Relaxed structures: Ni2GeS4

In Ni2GeS4, a fraction x of the Ge atoms was replaced by Sn. Every composition used one cell of 14 atoms with 2 of these sites, and the atoms and the lattice relaxed.

Ni2GeS4 (Fd-3m), relaxed in LDA (our DFT code):
{"group": "Fd-3m", "origin": 2, "cell": {"a": 9.613}, "sites": [["Ge", "8a", 0.125, 0.125, 0.125], ["Ni", "16d", 0, 0, 0.5], ["S", "32e", 0.0145, 0.0145, 0.7355]]}

Ni2GeS4 (Fd-3m), relaxed in r2SCAN+rVV10 (our DFT code):
{"group": "Fd-3m", "origin": 2, "cell": {"a": 9.736}, "sites": [["Ge", "8b", 0.125, 0.125, 0.625], ["Ni", "16c", 0, 0, 0], ["S", "32e", 0.0125, 0.0125, 0.2375]]}

Ni4SnGeS8 (F-43m), relaxed in PBEsol (VASP):
{"group": "F-43m", "cell": {"a": 9.843}, "sites": [["Ge", "4d", 0.25, 0.25, 0.75], ["Ni", "16e", 0.1236, 0.1236, 0.3764], ["S", "16e", 0.1099, 0.1099, 0.6099], ["S", "16e", 0.1441, 0.1441, 0.1441], ["Sn", "4a", 0, 0, 0]]}

Ni4SnGeS8 (F-43m), relaxed in LDA (our DFT code):
{"group": "F-43m", "cell": {"a": 9.756}, "sites": [["Ge", "4c", 0.25, 0.25, 0.25], ["Ni", "16e", 0.1237, 0.1237, 0.6237], ["S", "16e", 0.1096, 0.1096, 0.3904], ["S", "16e", 0.1444, 0.1444, 0.8556], ["Sn", "4a", 0, 0, 0]]}

Ni4SnGeS8 (F-43m), relaxed in r2SCAN+rVV10 (our DFT code):
{"group": "F-43m", "cell": {"a": 9.885}, "sites": [["Ge", "4d", 0.25, 0.25, 0.75], ["Ni", "16e", 0.1235, 0.1235, 0.3765], ["S", "16e", 0.1118, 0.1118, 0.6118], ["S", "16e", 0.1425, 0.1425, 0.1425], ["Sn", "4a", 0, 0, 0]]}

Ni4SnGeS8 (F-43m), relaxed in HSE06 (our DFT code):
{"group": "F-43m", "cell": {"a": 9.891}, "sites": [["Ge", "4d", 0.25, 0.25, 0.75], ["Ni", "16e", 0.1231, 0.1231, 0.3769], ["S", "16e", 0.1116, 0.1116, 0.6116], ["S", "16e", 0.1428, 0.1428, 0.1428], ["Sn", "4a", 0, 0, 0]]}

Ni2SnS4 (Fd-3m), relaxed in PBEsol (VASP):
{"group": "Fd-3m", "origin": 2, "cell": {"a": 9.971}, "sites": [["Ni", "16d", 0, 0, 0.5], ["S", "32e", 0.0196, 0.0196, 0.7304], ["Sn", "8a", 0.125, 0.125, 0.125]]}

Ni2SnS4 (Fd-3m), relaxed in LDA (our DFT code):
{"group": "Fd-3m", "origin": 2, "cell": {"a": 9.881}, "sites": [["Ni", "16c", 0, 0, 0], ["S", "32e", 0.0198, 0.0198, 0.2302], ["Sn", "8b", 0.125, 0.125, 0.625]]}

Ni2SnS4 (Fd-3m), relaxed in r2SCAN+rVV10 (our DFT code):
{"group": "Fd-3m", "origin": 2, "cell": {"a": 10.017}, "sites": [["Ni", "16d", 0, 0, 0.5], ["S", "32e", 0.0178, 0.0178, 0.7322], ["Sn", "8a", 0.125, 0.125, 0.125]]}

Ni2SnS4 (Fd-3m), relaxed in HSE06 (our DFT code):
{"group": "Fd-3m", "origin": 2, "cell": {"a": 10.024}, "sites": [["Ni", "16d", 0, 0, 0.5], ["S", "32e", 0.0181, 0.0181, 0.7319], ["Sn", "8a", 0.125, 0.125, 0.125]]}
